Magnetic moments of Tb4NiSb (P4/mcc)

The starting structure is that of Hf4NiP (P4/mcc), with Hf replaced by Tb, and P replaced by Sb.

Method
VASP relaxed the atoms and the lattice in PBE, with PBE PAW potentials (Ni_pv, Sb, Tb_3), a 520 eV cutoff, Gaussian smearing of 0.1 eV and 4×4×4 k-points along the computed cell's own vectors. The spins are collinear and spin–orbit coupling is left out, so no moment has an orbital part. An atom's moment is the part within a sphere round it, so the atoms' moments needn't add up to the cell's.

Computing times, on virtual CPUs of a shared Intel Xeon server
Method | k-points | Work | Runs | Total CPU time
PBE (VASP) | 4×4×4 | 1 cell of 12 atoms, relaxed | 7 | 8 h
A total includes any relaxation, mostly from another method's geometry, and further runs for band edges, spin states, other properties or references, whose cells and meshes can differ.

The 4f electrons of Tb are frozen in the core, as in Tb³⁺, so no computed moment includes theirs. By Hund's rules the free ion has 9 μB, from spin and orbit together, and a crystal's field can lower that. The PBE formation energy is against the pure elements, each relaxed by the same method, and has no fitted corrections. In a test on known compounds, such values lay typically 0.05 eV per atom from measured enthalpies, and over 0.18 in one case of ten. It doesn't show whether the crystal is stable against other compounds.

Results
Net spin moment of the 12-atom cell, without the 4f electrons of Tb: PBE gives 0.00 μB
Formation energy: PBE gives −0.452 eV/atom
Volume: PBE gives 26.93 Å³ per atom

In PBE the state given has no atom with a moment of 0.1 μB or more, and no gap or one of under 0.1 eV. Its spins started with sizes of 1.5 μB on Ni. The crystal was first relaxed from a start with parallel spins, and two other patterns of signs were then tried at that geometry. Both ended with much the same moments as the first. An order that wasn't tried may lie lower. The relaxation kept the symmetry of the atoms and their starting spins. Any distortions of under 0.02 Å were then averaged out.

Structure
The crystal is tetragonal (P4/mcc). Its 12-atom cell in extended XYZ format, in Å:
12
Lattice="7.168 0 0 0 7.168 0 0 0 6.2894" pbc="T T T"
Ni 0 0 1.572
Ni 0 0 4.717
Sb 3.584 3.584 1.572
Sb 3.584 3.584 4.717
Tb 1.101 4.949 3.145
Tb 6.067 2.219 3.145
Tb 4.949 6.067 3.145
Tb 2.219 1.101 3.145
Tb 1.101 2.219 0
Tb 6.067 4.949 0
Tb 4.949 1.101 0
Tb 2.219 6.067 0

Spin moments in μB, without the 4f electrons of Tb, in the same order of atoms:
PBE: 0.00 0.00 0.00 0.00 0.00 0.00 0.00 0.00 0.00 0.00 0.00 0.00